Relaxed structures: MgSiO3

In MgSiO3, one Mg atom in 12 was replaced by Ca, Zr or Rh. All runs used one cell of 60 atoms, in which the atoms and the lattice relaxed.

Ca substituting for Mg in MgSiO3 (Cmcm), 1 in 12, relaxed in HSE06:
{"group": "Imm2", "cell": {"a": 8.075, "b": 13.329, "c": 9.154}, "sites": [["Ca", "2b", 0, 0.5, 0.5851], ["Mg", "2a", 0, 0, 0.5935], ["Mg", "4c", 0.1636, 0, 0.0969], ["Mg", "4c", 0.1666, 0.5, 0.0941], ["Mg", "4d", 0, 0.2484, 0.0709], ["Mg", "8e", 0.1673, 0.2498, 0.5716], ["O", "2a", 0, 0, 0.2631], ["O", "2b", 0, 0.5, 0.262], ["O", "4c", 0.1663, 0, 0.7591], ["O", "4c", 0.1727, 0.5, 0.7707], ["O", "4d", 0, 0.0974, 0.958], ["O", "4d", 0, 0.1533, 0.7081], ["O", "4d", 0, 0.2503, 0.4049], ["O", "4d", 0, 0.347, 0.7111], ["O", "4d", 0, 0.4025, 0.9611], ["O", "8e", 0.165, 0.0985, 0.4609], ["O", "8e", 0.1663, 0.2506, 0.9054], ["O", "8e", 0.1665, 0.3465, 0.2058], ["O", "8e", 0.1666, 0.1519, 0.2088], ["O", "8e", 0.1714, 0.4002, 0.4543], ["Si", "4d", 0, 0.125, 0.3345], ["Si", "4d", 0, 0.3729, 0.329], ["Si", "8e", 0.1659, 0.1254, 0.832], ["Si", "8e", 0.1669, 0.375, 0.8361]]}

Ca substituting for Mg in MgSiO3 (Cmcm), 1 in 12, relaxed in PBEsol:
{"group": "Imm2", "cell": {"a": 8.111, "b": 13.372, "c": 9.176}, "sites": [["Ca", "2b", 0, 0.5, 0.585], ["Mg", "2a", 0, 0, 0.5932], ["Mg", "4c", 0.1639, 0, 0.0961], ["Mg", "4c", "1/6", 0.5, 0.0938], ["Mg", "4d", 0, 0.2486, 0.0714], ["Mg", "8e", 0.1672, 0.25, 0.5721], ["O", "2a", 0, 0, 0.2628], ["O", "2b", 0, 0.5, 0.2622], ["O", "4c", 0.1663, 0, 0.7592], ["O", "4c", 0.1724, 0.5, 0.7701], ["O", "4d", 0, 0.0975, 0.9588], ["O", "4d", 0, 0.1532, 0.7071], ["O", "4d", 0, 0.2504, 0.4051], ["O", "4d", 0, 0.3471, 0.71], ["O", "4d", 0, 0.4025, 0.9618], ["O", "8e", 0.1651, 0.0985, 0.4617], ["O", "8e", 0.1663, 0.2506, 0.9054], ["O", "8e", 0.1665, 0.3467, 0.2051], ["O", "8e", 0.1666, 0.1519, 0.2079], ["O", "8e", 0.1715, 0.4003, 0.4555], ["Si", "4d", 0, 0.125, 0.3345], ["Si", "4d", 0, 0.3731, 0.3294], ["Si", "8e", 0.1659, 0.1254, 0.832], ["Si", "8e", 0.1669, 0.375, 0.8359]]}

Ca substituting for Mg in MgSiO3 (Cmcm), 1 in 12, relaxed in r2SCAN:
{"group": "Imm2", "cell": {"a": 8.092, "b": 13.349, "c": 9.161}, "sites": [["Ca", "2a", 0, 0, 0.0818], ["Mg", "2b", 0, 0.5, 0.0736], ["Mg", "4c", 0.1638, 0.5, 0.5704], ["Mg", "4c", 0.1667, 0, 0.5729], ["Mg", "4d", 0, 0.2515, 0.5953], ["Mg", "8e", 0.1673, 0.2501, 0.0946], ["O", "2a", 0, 0, 0.4046], ["O", "2b", 0, 0.5, 0.4039], ["O", "4c", 0.1663, 0.5, 0.9077], ["O", "4c", 0.1727, 0, 0.896], ["O", "4d", 0, 0.0974, 0.7053], ["O", "4d", 0, 0.1531, 0.956], ["O", "4d", 0, 0.2497, 0.2616], ["O", "4d", 0, 0.3466, 0.9589], ["O", "4d", 0, 0.4026, 0.7084], ["O", "8e", 0.1649, 0.4016, 0.2054], ["O", "8e", 0.1662, 0.2494, 0.7611], ["O", "8e", 0.1665, 0.1535, 0.4612], ["O", "8e", 0.1666, 0.348, 0.4582], ["O", "8e", 0.1717, 0.0998, 0.212], ["Si", "4d", 0, 0.1271, 0.3376], ["Si", "4d", 0, 0.375, 0.3321], ["Si", "8e", 0.1659, 0.3746, 0.8347], ["Si", "8e", 0.1669, 0.125, 0.8306]]}

Ca substituting for Mg in MgSiO3 (Cmcm), 1 in 12, relaxed in r2SCAN+rVV10:
{"group": "Imm2", "cell": {"a": 8.079, "b": 13.324, "c": 9.135}, "sites": [["Ca", "2a", 0, 0, 0.0819], ["Mg", "2b", 0, 0.5, 0.074], ["Mg", "4c", 0.1638, 0.5, 0.571], ["Mg", "4c", 0.1667, 0, 0.5734], ["Mg", "4d", 0, 0.2516, 0.5948], ["Mg", "8e", 0.1673, 0.2499, 0.0941], ["O", "2a", 0, 0, 0.4046], ["O", "2b", 0, 0.5, 0.404], ["O", "4c", 0.1663, 0.5, 0.9078], ["O", "4c", 0.1728, 0, 0.8961], ["O", "4d", 0, 0.0974, 0.7049], ["O", "4d", 0, 0.1532, 0.9564], ["O", "4d", 0, 0.2497, 0.2615], ["O", "4d", 0, 0.3465, 0.9593], ["O", "4d", 0, 0.4027, 0.7081], ["O", "8e", 0.165, 0.4017, 0.2051], ["O", "8e", 0.1662, 0.2494, 0.7611], ["O", "8e", 0.1665, 0.1536, 0.4616], ["O", "8e", 0.1666, 0.3479, 0.4586], ["O", "8e", 0.1718, 0.0997, 0.2116], ["Si", "4d", 0, 0.127, 0.3376], ["Si", "4d", 0, 0.375, 0.3322], ["Si", "8e", 0.1659, 0.3746, 0.8347], ["Si", "8e", 0.167, 0.125, 0.8306]]}

Zr substituting for Mg in MgSiO3 (Cmcm), 1 in 12, relaxed in HSE06:
{"group": "Imm2", "cell": {"a": 8.056, "b": 13.336, "c": 9.235}, "sites": [["Mg", "2a", 0, 0, 0.5942], ["Mg", "4c", 0.1669, 0.5, 0.0919], ["Mg", "4c", 0.1677, 0, 0.1043], ["Mg", "4d", 0, 0.2466, 0.0702], ["Mg", "8e", 0.1669, 0.2483, 0.5699], ["O", "2a", 0, 0, 0.2665], ["O", "2b", 0, 0.5, 0.2531], ["O", "4c", 0.1669, 0, 0.7586], ["O", "4c", 0.1678, 0.5, 0.7845], ["O", "4d", 0, 0.0977, 0.9565], ["O", "4d", 0, 0.1542, 0.7083], ["O", "4d", 0, 0.2483, 0.402], ["O", "4d", 0, 0.3505, 0.7097], ["O", "4d", 0, 0.3991, 0.9637], ["O", "8e", 0.163, 0.3992, 0.4475], ["O", "8e", 0.1644, 0.0988, 0.4626], ["O", "8e", 0.1666, 0.25, 0.9046], ["O", "8e", 0.1683, 0.1497, 0.2102], ["O", "8e", 0.1684, 0.3448, 0.203], ["Si", "4d", 0, 0.1248, 0.3356], ["Si", "4d", 0, 0.373, 0.3244], ["Si", "8e", 0.1668, 0.1251, 0.8308], ["Si", "8e", 0.168, 0.3747, 0.84], ["Zr", "2b", 0, 0.5, 0.593]]}

Zr substituting for Mg in MgSiO3 (Cmcm), 1 in 12, relaxed in PBEsol:
{"group": "Imm2", "cell": {"a": 8.099, "b": 13.381, "c": 9.259}, "sites": [["Mg", "2a", 0, 0, 0.5939], ["Mg", "4c", 0.1669, 0.5, 0.0916], ["Mg", "4c", 0.1669, 0, 0.1036], ["Mg", "4d", 0, 0.2464, 0.0707], ["Mg", "8e", 0.1668, 0.2488, 0.5704], ["O", "2a", 0, 0, 0.2665], ["O", "2b", 0, 0.5, 0.2532], ["O", "4c", 0.1669, 0, 0.7589], ["O", "4c", 0.1675, 0.5, 0.783], ["O", "4d", 0, 0.0977, 0.9575], ["O", "4d", 0, 0.154, 0.7075], ["O", "4d", 0, 0.2483, 0.4023], ["O", "4d", 0, 0.3509, 0.7083], ["O", "4d", 0, 0.3989, 0.9641], ["O", "8e", 0.162, 0.3995, 0.4489], ["O", "8e", 0.1646, 0.0987, 0.4632], ["O", "8e", 0.1666, 0.2497, 0.9047], ["O", "8e", 0.1683, 0.1499, 0.2093], ["O", "8e", 0.1687, 0.345, 0.2023], ["Si", "4d", 0, 0.1249, 0.3356], ["Si", "4d", 0, 0.3731, 0.3242], ["Si", "8e", 0.1669, 0.125, 0.8309], ["Si", "8e", 0.1683, 0.3745, 0.84], ["Zr", "2b", 0, 0.5, 0.5932]]}

Zr substituting for Mg in MgSiO3 (Cmcm), 1 in 12, relaxed in r2SCAN:
{"group": "Imm2", "cell": {"a": 8.074, "b": 13.36, "c": 9.248}, "sites": [["Mg", "2a", 0, 0, 0.5938], ["Mg", "4c", 0.1668, 0.5, 0.0916], ["Mg", "4c", 0.1675, 0, 0.1038], ["Mg", "4d", 0, 0.2465, 0.0705], ["Mg", "8e", 0.1669, 0.2486, 0.5703], ["O", "2a", 0, 0, 0.2664], ["O", "2b", 0, 0.5, 0.253], ["O", "4c", 0.1669, 0, 0.7584], ["O", "4c", 0.1678, 0.5, 0.7848], ["O", "4d", 0, 0.0977, 0.9568], ["O", "4d", 0, 0.1542, 0.7081], ["O", "4d", 0, 0.2482, 0.4021], ["O", "4d", 0, 0.3503, 0.7094], ["O", "4d", 0, 0.3991, 0.964], ["O", "8e", 0.1629, 0.3991, 0.4475], ["O", "8e", 0.1643, 0.0988, 0.4629], ["O", "8e", 0.1666, 0.25, 0.9048], ["O", "8e", 0.1684, 0.1497, 0.2098], ["O", "8e", 0.1684, 0.3447, 0.2025], ["Si", "4d", 0, 0.1248, 0.3356], ["Si", "4d", 0, 0.3728, 0.324], ["Si", "8e", 0.1669, 0.1252, 0.8307], ["Si", "8e", 0.1681, 0.3746, 0.8403], ["Zr", "2b", 0, 0.5, 0.5929]]}

Zr substituting for Mg in MgSiO3 (Cmcm), 1 in 12, relaxed in r2SCAN+rVV10:
{"group": "Imm2", "cell": {"a": 8.061, "b": 13.333, "c": 9.221}, "sites": [["Mg", "2a", 0, 0, 0.5933], ["Mg", "4c", 0.1668, 0.5, 0.0911], ["Mg", "4c", 0.1674, 0, 0.1026], ["Mg", "4d", 0, 0.2464, 0.0712], ["Mg", "8e", 0.1669, 0.2489, 0.5709], ["O", "2a", 0, 0, 0.2661], ["O", "2b", 0, 0.5, 0.2531], ["O", "4c", 0.1669, 0, 0.7584], ["O", "4c", 0.168, 0.5, 0.7848], ["O", "4d", 0, 0.0975, 0.9573], ["O", "4d", 0, 0.1543, 0.7078], ["O", "4d", 0, 0.2483, 0.4022], ["O", "4d", 0, 0.3502, 0.7091], ["O", "4d", 0, 0.3992, 0.9644], ["O", "8e", 0.1631, 0.3992, 0.4479], ["O", "8e", 0.1642, 0.0987, 0.4632], ["O", "8e", 0.1666, 0.2499, 0.9049], ["O", "8e", 0.1684, 0.3446, 0.2022], ["O", "8e", 0.1685, 0.1499, 0.2094], ["Si", "4d", 0, 0.1248, 0.3355], ["Si", "4d", 0, 0.3729, 0.3241], ["Si", "8e", 0.1668, 0.1252, 0.8307], ["Si", "8e", 0.1682, 0.3746, 0.8403], ["Zr", "2b", 0, 0.5, 0.593]]}

Rh substituting for Mg in MgSiO3 (Cmcm), 1 in 12, spin-polarized, relaxed in HSE06:
60
Lattice="8.0291 0 0 4.0146 -4.6336 -6.7293 4.0146 4.5303 -6.6587" pbc="T T T"
O 13.383 -0.77 -11.724
O 8.046 -0.712 -11.713
O 10.692 -0.712 -11.713
O 6.683 1.073 -10.438
O 9.369 1.097 -10.428
O 12.055 1.073 -10.438
Si 13.383 -0.084 -10.053
Si 8.013 -0.017 -10.006
Si 10.724 -0.017 -10.006
O 6.705 -1.207 -9.673
O 12.032 -1.207 -9.673
O 9.369 -1.121 -9.541
Mg 5.354 -2.44 -8.423
O 5.354 0.598 -8.382
O 8.028 0.63 -8.378
O 10.71 0.63 -8.378
Mg 8.023 -2.454 -8.33
Mg 10.715 -2.454 -8.33
Mg 6.683 2.13 -8.292
Mg 9.369 2.137 -8.349
Mg 12.055 2.13 -8.292
O 6.7 -1.223 -7.076
O 9.369 -1.206 -7.053
O 12.038 -1.223 -7.076
O 5.354 3.43 -7.098
O 8.019 3.383 -7.023
O 10.719 3.383 -7.023
Si 9.369 -4.632 -6.729
Si 8.031 -0.065 -6.7
Si 10.707 -0.065 -6.7
Si 5.354 -0.038 -6.687
O 5.354 -3.471 -6.39
O 8.024 -3.493 -6.372
O 10.713 -3.493 -6.372
O 3.979 1.05 -6.37
O 6.73 1.05 -6.37
O 9.369 1.085 -6.341
Mg 4.019 -2.237 -5.087
Mg 6.69 -2.237 -5.087
Mg 7.988 2.344 -5.09
Mg 10.75 2.344 -5.09
Mg 9.369 -2.23 -5.005
O 5.354 -0.724 -5.027
O 8.03 -0.724 -5.021
O 10.708 -0.724 -5.021
Rh 5.354 2.435 -4.632
O 4.019 1.073 -3.725
O 6.69 1.073 -3.725
O 9.369 1.105 -3.744
Si 2.667 -0.042 -3.362
Si 8.042 -0.042 -3.362
Si 5.354 -0.068 -3.349
O 4.012 -1.18 -2.959
O 6.697 -1.18 -2.959
O 9.369 -1.177 -2.979
O 2.682 0.666 -1.7
O 5.354 0.651 -1.674
O 8.027 0.666 -1.7
Si 2.661 0.012 -0.042
Si 8.048 0.012 -0.042

Rh substituting for Mg in MgSiO3 (Cmcm), 1 in 12, spin-polarized, relaxed in PBEsol:
60
Lattice="8.0657 0 0 4.0329 -4.6403 -6.7466 4.0329 4.5487 -6.6838" pbc="T T T"
O 13.444 -0.765 -11.761
O 8.086 -0.703 -11.749
O 10.737 -0.703 -11.749
O 6.714 1.092 -10.47
O 9.412 1.119 -10.459
O 12.11 1.092 -10.47
Si 13.444 -0.077 -10.085
Si 8.049 -0.006 -10.038
Si 10.774 -0.006 -10.038
O 6.737 -1.21 -9.706
O 12.086 -1.21 -9.706
O 9.412 -1.12 -9.566
Mg 8.06 -2.453 -8.369
Mg 10.764 -2.453 -8.369
Mg 5.379 -2.431 -8.435
O 5.379 0.607 -8.409
O 8.065 0.639 -8.405
O 10.758 0.639 -8.405
Mg 9.412 2.155 -8.372
Mg 6.714 2.146 -8.323
Mg 12.11 2.146 -8.323
O 6.73 -1.228 -7.098
O 9.412 -1.215 -7.076
O 12.094 -1.228 -7.098
O 5.379 3.438 -7.125
O 8.054 3.39 -7.05
O 10.769 3.39 -7.05
Si 8.067 -0.061 -6.722
Si 10.756 -0.061 -6.722
Si 5.379 -0.025 -6.702
Si 9.412 4.548 -6.682
O 5.379 -3.465 -6.409
O 8.06 -3.491 -6.386
O 10.763 -3.491 -6.386
O 3.995 1.066 -6.389
O 6.762 1.066 -6.389
O 9.412 1.1 -6.362
Mg 4.038 -2.24 -5.098
Mg 6.72 -2.24 -5.098
Mg 8.017 2.349 -5.101
Mg 10.806 2.349 -5.101
Mg 9.412 -2.238 -5.031
O 5.379 -0.72 -5.041
O 8.067 -0.723 -5.038
O 10.756 -0.723 -5.038
Rh 5.379 2.452 -4.646
O 9.412 1.119 -3.756
O 4.041 1.091 -3.729
O 6.716 1.091 -3.729
Si 5.379 -0.061 -3.361
Si 2.676 -0.041 -3.374
Si 8.081 -0.041 -3.374
O 4.029 -1.188 -2.972
O 6.729 -1.188 -2.972
O 9.412 -1.188 -2.991
O 2.693 0.67 -1.707
O 5.379 0.652 -1.677
O 8.065 0.67 -1.707
Si 2.673 0.012 -0.046
Si 8.085 0.012 -0.046

Rh substituting for Mg in MgSiO3 (Cmcm), 1 in 12, spin-polarized, relaxed in r2SCAN:
60
Lattice="8.0464 0 0 4.0232 -4.6337 -6.7376 4.0232 4.5401 -6.6734" pbc="T T T"
O 13.412 -0.763 -11.744
O 8.059 -0.698 -11.734
O 10.719 -0.698 -11.734
O 6.698 1.084 -10.455
O 12.08 1.084 -10.455
O 9.389 1.11 -10.445
Si 13.412 -0.077 -10.07
Si 8.031 -0.006 -10.021
Si 10.747 -0.006 -10.021
O 6.721 -1.204 -9.69
O 12.058 -1.204 -9.69
O 9.389 -1.116 -9.557
Mg 5.366 -2.431 -8.429
Mg 8.04 -2.447 -8.353
Mg 10.738 -2.447 -8.353
O 5.366 0.606 -8.396
O 8.046 0.638 -8.393
O 10.732 0.638 -8.393
Mg 9.389 2.15 -8.36
Mg 6.698 2.142 -8.308
Mg 12.08 2.142 -8.308
O 6.714 -1.223 -7.09
O 9.389 -1.206 -7.067
O 12.064 -1.223 -7.09
O 5.366 3.437 -7.114
O 8.036 3.389 -7.04
O 10.742 3.389 -7.04
Si 9.389 -4.633 -6.737
Si 8.048 -0.061 -6.711
Si 10.73 -0.061 -6.711
Si 5.366 -0.031 -6.697
O 5.366 -3.465 -6.397
O 8.043 -3.488 -6.378
O 10.735 -3.488 -6.378
O 3.986 1.056 -6.38
O 6.746 1.056 -6.38
O 9.389 1.093 -6.35
Mg 4.028 -2.24 -5.092
Mg 6.704 -2.24 -5.092
Mg 8.004 2.346 -5.095
Mg 10.775 2.346 -5.095
Mg 9.389 -2.236 -5.02
O 5.366 -0.722 -5.035
O 8.048 -0.725 -5.03
O 10.73 -0.725 -5.03
Rh 5.366 2.441 -4.653
O 9.389 1.11 -3.75
O 4.025 1.077 -3.727
O 6.707 1.077 -3.727
Si 5.366 -0.066 -3.355
Si 2.671 -0.042 -3.368
Si 8.061 -0.042 -3.368
O 4.02 -1.184 -2.964
O 6.712 -1.184 -2.964
O 9.389 -1.18 -2.984
O 2.687 0.669 -1.702
O 5.366 0.653 -1.677
O 8.045 0.669 -1.702
Si 2.667 0.014 -0.045
Si 8.064 0.014 -0.045

Rh substituting for Mg in MgSiO3 (Cmcm), 1 in 12, spin-polarized, relaxed in r2SCAN+rVV10:
60
Lattice="8.0343 0 0 4.0171 -4.6171 -6.7208 4.0171 4.5305 -6.6614" pbc="T T T"
O 13.392 -0.755 -11.719
O 8.046 -0.69 -11.71
O 10.704 -0.69 -11.71
O 6.688 1.09 -10.432
O 9.375 1.116 -10.423
O 12.062 1.09 -10.432
Si 13.392 -0.072 -10.049
Si 8.019 -0.001 -10
Si 10.731 -0.001 -10
O 6.711 -1.2 -9.67
O 12.038 -1.2 -9.67
O 9.375 -1.11 -9.536
Mg 5.358 -2.415 -8.408
O 5.358 0.608 -8.379
O 8.034 0.641 -8.374
O 10.716 0.641 -8.374
Mg 8.028 -2.433 -8.336
Mg 10.722 -2.433 -8.336
Mg 6.688 2.143 -8.294
Mg 12.062 2.143 -8.294
Mg 9.375 2.153 -8.34
O 6.703 -1.219 -7.076
O 9.375 -1.202 -7.054
O 12.046 -1.219 -7.076
O 5.358 3.426 -7.101
O 8.024 3.38 -7.028
O 10.725 3.38 -7.028
Si 9.375 -4.616 -6.72
Si 8.036 -0.058 -6.697
Si 10.714 -0.058 -6.697
Si 5.358 -0.027 -6.682
O 8.031 -3.471 -6.361
O 10.718 -3.471 -6.361
O 5.358 -3.449 -6.379
O 3.98 1.06 -6.365
O 6.735 1.06 -6.365
O 9.375 1.097 -6.334
Mg 4.022 -2.234 -5.079
Mg 6.694 -2.234 -5.079
Mg 7.993 2.338 -5.081
Mg 10.757 2.338 -5.081
Mg 9.375 -2.232 -5.013
O 5.358 -0.717 -5.023
O 8.036 -0.721 -5.02
O 10.714 -0.721 -5.02
Rh 5.358 2.435 -4.647
O 4.017 1.079 -3.718
O 6.698 1.079 -3.718
O 9.375 1.113 -3.743
Si 2.667 -0.041 -3.36
Si 8.049 -0.041 -3.36
Si 5.358 -0.065 -3.347
O 4.014 -1.183 -2.958
O 6.702 -1.183 -2.958
O 9.375 -1.179 -2.977
O 2.682 0.668 -1.698
O 5.358 0.652 -1.674
O 8.033 0.668 -1.698
Si 2.664 0.014 -0.044
Si 8.052 0.014 -0.044
